Lu6Bi2O (Fm-3m)

Lu6Bi2O was built from Sc6In2O (Fm-3m) by replacing Sc by Lu, then replacing In by Bi.

The geometry is from r2SCAN (VASP, 520 eV cutoff) under symmetry constraints. Values from PBEsol (VASP) and the machine-learned potential MACE-MPA-0 follow a separate relaxation.

Computing times, on virtual CPUs of a shared AMD EPYC server
Method | k-points | One run
r2SCAN (VASP) | 6×6×6 | not given
r2SCAN (GPAW) | 6×6×6 | 11 min on 8 CPUs
PBEsol (VASP) | 6×6×6 | not given
TM (VASP) | 6×6×6 | not given
MACE-MPA-0 | n/a | under 1 s on 1 CPU
One run is the wall time to compute the 9-atom cell from scratch, at fixed geometry with those k-points, plus any analysis of its bands, orbitals and charges, which differs between methods.

The density of states is a broadened average over interpolated bands, and can be 20% or more from the value at the Fermi level itself.

The crystal is cubic (Fm-3m). Its primitive cell in extended XYZ format, in Å:
9
Lattice="-3.3551 -3.3551 4.7449 -3.3551 3.3551 4.7449 -6.7103 0 0" pbc="T T T"
O 0 0 0
Lu -5.044 -1.666 4.745
Lu -8.376 1.666 4.745
Lu -5.044 1.666 4.745
Lu -8.376 -1.666 4.745
Lu -6.71 0 2.389
Lu -6.71 0 7.101
Bi -3.355 0 2.372
Bi -10.065 0 7.117

At 0 K, MACE-MPA-0 finds a vibration that is very soft or unstable.

Formation energy (eV/atom): r2SCAN gives −0.841, PBEsol gives −0.837, MACE-MPA-0 gives −0.832
Volume per atom (Å³): r2SCAN gives 23.74, PBEsol gives 23.00, MACE-MPA-0 gives 23.46
Bulk modulus (GPa): MACE-MPA-0 gives 42
Density of states at E_F (states/eV per atom): r2SCAN gives 1.09, PBEsol gives 1.10

It has no band gap in r2SCAN, and the states at the Fermi level are mainly Lu d.